Relaxed structures: CdZn5S6

In CdZn5S6, one Zn atom in 15 (site 3 of 5) was replaced by Cu, Ga or In. All runs used one cell of 36 atoms, in which the atoms and the lattice relaxed.

Cu substituting for Zn (site 3 of 5) in CdZn5S6 (P3m1), 1 in 15, spin-polarized, relaxed in PBE (VASP):
{"group": "P31m", "cell": {"a": 6.738, "c": 19.227}, "sites": [["Cd", "3c", 0, 0.3334, 0.6699], ["Cu", "1a", 0, 0, 0.1658], ["S", "1a", 0, 0, 0.2867], ["S", "1a", 0, 0, 0.9649], ["S", "2b", "1/3", "2/3", 0.2888], ["S", "2b", "1/3", "2/3", 0.9654], ["S", "3c", 0, 0.3331, 0.4506], ["S", "3c", 0, 0.3335, 0.8024], ["S", "3c", 0, 0.6667, 0.6126], ["S", "3c", 0, 0.6716, 0.1284], ["Zn", "1a", 0, 0, 0.8428], ["Zn", "2b", "1/3", "2/3", 0.1661], ["Zn", "2b", "1/3", "2/3", 0.843], ["Zn", "3c", 0, 0.3304, 0.3275], ["Zn", "3c", 0, 0.6667, 0.4902], ["Zn", "3c", 0, 0.6672, 0.0062]]}

Ga substituting for Zn (site 3 of 5) in CdZn5S6 (P3m1), 1 in 15, spin-polarized, relaxed in PBE (VASP):
{"group": "P31m", "cell": {"a": 6.788, "c": 19.318}, "sites": [["Cd", "3c", 0, 0.3327, 0.6695], ["Ga", "1a", 0, 0, 0.1649], ["S", "1a", 0, 0, 0.2932], ["S", "1a", 0, 0, 0.9651], ["S", "2b", "1/3", "2/3", 0.29], ["S", "2b", "1/3", "2/3", 0.9625], ["S", "3c", 0, 0.3325, 0.8018], ["S", "3c", 0, 0.3339, 0.4528], ["S", "3c", 0, 0.6498, 0.1248], ["S", "3c", 0, 0.6663, 0.6137], ["Zn", "1a", 0, 0, 0.8422], ["Zn", "2b", "1/3", "2/3", 0.1679], ["Zn", "2b", "1/3", "2/3", 0.8403], ["Zn", "3c", 0, 0.3357, 0.3309], ["Zn", "3c", 0, 0.6633, 0.0022], ["Zn", "3c", 0, 0.6669, 0.4921]]}

In substituting for Zn (site 3 of 5) in CdZn5S6 (P3m1), 1 in 15, spin-polarized, relaxed in PBE (VASP):
{"group": "P31m", "cell": {"a": 6.815, "c": 19.396}, "sites": [["Cd", "3c", 0, 0.3324, 0.6693], ["In", "1a", 0, 0, 0.1641], ["S", "1a", 0, 0, 0.3003], ["S", "1a", 0, 0, 0.9654], ["S", "2b", "1/3", "2/3", 0.2907], ["S", "2b", "1/3", "2/3", 0.96], ["S", "3c", 0, 0.3317, 0.8012], ["S", "3c", 0, 0.3352, 0.4544], ["S", "3c", 0, 0.6304, 0.1218], ["S", "3c", 0, 0.6662, 0.6144], ["Zn", "1a", 0, 0, 0.8422], ["Zn", "2b", "1/3", "2/3", 0.1687], ["Zn", "2b", "1/3", "2/3", 0.8385], ["Zn", "3c", 0, 0.3377, 0.333], ["Zn", "3c", 0, 0.6601, 0], ["Zn", "3c", 0, 0.6675, 0.4932]]}
